Orthorhombic V2NbMoO8 from first principles

The starting structure is that of VO2 (P4_2/mnm), with 1/4 of the V replaced by Nb and 1/4 of the V replaced by Mo in one ordered arrangement.

Method
The geometry is from PBEsol (VASP, 520 eV cutoff) under symmetry constraints. Values from the machine-learned potential PET-OMat-S follow a separate relaxation.

Computing times, on virtual CPUs of a shared server
Method | k-points | One run
PBEsol (VASP) | 7×7×6 | 3.3 min on 8 CPUs
PET-OMat-S | n/a | under 1 s on 1 CPU
One run is the wall time to compute the 12-atom cell from scratch, at fixed geometry with those k-points, plus any analysis of its bands, orbitals and charges, which differs between methods.

A machine-learned potential finds that this structure, once disturbed, distorts and gains at least 6 meV per atom. The density of states is a broadened average over interpolated bands, and can be 20% or more from the value at the Fermi level itself. PBEsol often misses the gap of magnetic compounds like this one. The spins were started parallel, and another order may lie lower. The k-mesh alone can make changes of about 3% in the density of states, so its trend here is hardly resolved.

Properties
Property | Method and value
Formation energy (eV/atom) | PBEsol gives −2.410
Spin moment per atom (μB) | PBEsol gives 0.30
Volume per atom (Å³) | PBEsol gives 10.50, PET-OMat-S gives 11.35
Bulk modulus (GPa) | PET-OMat-S gives 193
Density of states within 0.4 eV of E_F (states/eV per atom) | PBEsol gives 0.50

It has no band gap in PBEsol, and the states at the Fermi level are mainly V d and Mo d.

Stability
At 0 K, PET-OMat-S finds it unstable, with imaginary vibration at the zone centre (down to 672i cm⁻¹).

Structure
The crystal is orthorhombic (Cmmm). Its primitive cell in POSCAR format:
V2NbMoO8
1.0
0 3.3558 -3.2916
0 3.3558 3.2916
5.7041 0 0
O V Nb Mo
8 2 1 1
Direct
0.6965 0.3035 0
0.3035 0.6965 0
0.7877 0.7877 0.253
0.2123 0.2123 0.253
0.7044 0.2957 0.5
0.2957 0.7044 0.5
0.7877 0.7877 0.747
0.2123 0.2123 0.747
0.5 0.5 0.2574
0.5 0.5 0.7426
0 0 0
0 0 0.5